Crystal record: Ni2S3O9 (P63/m)

The starting structure is that of Fe2Se3O9 (P63/m), with Fe replaced by Ni, and Se replaced by S.

VASP relaxed the atoms and the lattice in PBE+U, with PBE PAW potentials (O, S, Ni_pv), a 520 eV cutoff, Gaussian smearing of 0.05 eV, U = 6.2 eV on Ni d and 3×3×3 k-points along the computed cell's own vectors. r2SCAN was run once at that geometry, with no U, from the same starting spins. The spins are collinear and spin–orbit coupling is left out, so no moment has an orbital part. An atom's moment is the part within a sphere round it, so the atoms' moments needn't add up to the cell's. In a test, such moments on V to Ni lay typically 0.2 to 0.4 μB from measured ordered moments. In a test, a search of spin orders like the one below ended with antiparallel spins for three in four known antiferromagnets, and with parallel ones for seven in eight ferromagnets.

Computing times, on virtual CPUs of a shared Intel Xeon server
Method | k-points | Work | Runs | Total CPU time
PBE+U (VASP) | 3×3×3 | 1 cell of 28 atoms, relaxed | 16 | 5.4 h
r2SCAN (VASP) | 3×3×3 | 1 cell of 28 atoms, fixed geometry | 1 | 32 min
A total includes any relaxation, mostly from another method's geometry, and further runs for band edges, spin states, other properties or references, whose cells and meshes can differ.

The PBE+U formation energy is against the pure elements, each relaxed by the same method but with no U on Ni. It includes the fitted corrections of Wang et al. (2021) that the Materials Project uses: −0.687 eV for each O and −2.541 eV for each Ni. In a test on known compounds, such values lay typically 0.05 eV per atom from measured enthalpies, and over 0.18 in one case of ten. It doesn't show whether the crystal is stable against other compounds.

The crystal is hexagonal (P63/m). Its 28-atom cell in extended XYZ format, in Å:
28
Lattice="7.8426 0 0 -3.9213 6.7919 0 0 0 7.528" pbc="T T T"
O 0.324 2.85 0.637
O 5.537 1.705 4.401
O 1.291 5.648 0.637
O 3.597 3.942 4.401
O -1.615 5.087 0.637
O 2.63 1.144 4.401
O 3.597 3.942 6.891
O -1.615 5.087 3.127
O 2.63 1.144 6.891
O 0.324 2.85 3.127
O 5.537 1.705 6.891
O 1.291 5.648 3.127
O 5.062 3.294 1.882
O -0.322 6.03 5.646
O 2.459 2.737 1.882
O -1.14 3.498 5.646
O 4.243 0.762 1.882
O 1.462 4.055 5.646
S 0.964 2.322 1.882
S 6.314 1.996 5.646
S 1.428 6.466 1.882
S 2.957 4.47 5.646
S -2.393 4.796 1.882
S 2.493 0.326 5.646
Ni 0 4.528 7.107
Ni 3.921 2.264 3.343
Ni 3.921 2.264 0.421
Ni 0 4.528 4.185

Spin moments in μB, in the same order of atoms:
PBE+U: −0.09 0.09 −0.09 0.09 −0.09 0.09 0.09 −0.09 0.09 −0.09 0.09 −0.09 −0.14 0.14 −0.14 0.14 −0.14 0.14 −0.12 0.12 −0.12 0.12 −0.12 0.12 1.75 −1.75 −1.75 1.75
r2SCAN: −0.08 0.08 −0.08 0.08 −0.08 0.08 0.08 −0.08 0.08 −0.08 0.08 −0.08 −0.15 0.15 −0.15 0.15 −0.15 0.15 −0.10 0.10 −0.10 0.10 −0.10 0.10 1.58 −1.58 −1.58 1.58

Net spin moment of the 28-atom cell: PBE+U gives 0.00 μB, r2SCAN gives 0.00 μB
Formation energy: PBE+U gives −1.470 eV/atom
Volume: PBE+U gives 14.32 Å³ per atom

In PBE+U the state given has antiparallel spins that cancel, and a gap at the computed k-points. Its spins started with sizes of 3 μB on Ni. The crystal was first relaxed from a start with parallel spins, and two other patterns of signs were then tried at that geometry. The lower lay 13 meV per atom of Ni below the first state, so it was relaxed in its turn and is the one given. The first had parallel spins, with a net moment of 4.00 μB for this cell. An order that wasn't tried may lie lower. The relaxation kept the symmetry of the atoms and their starting spins. Any distortions of under 0.02 Å were then averaged out.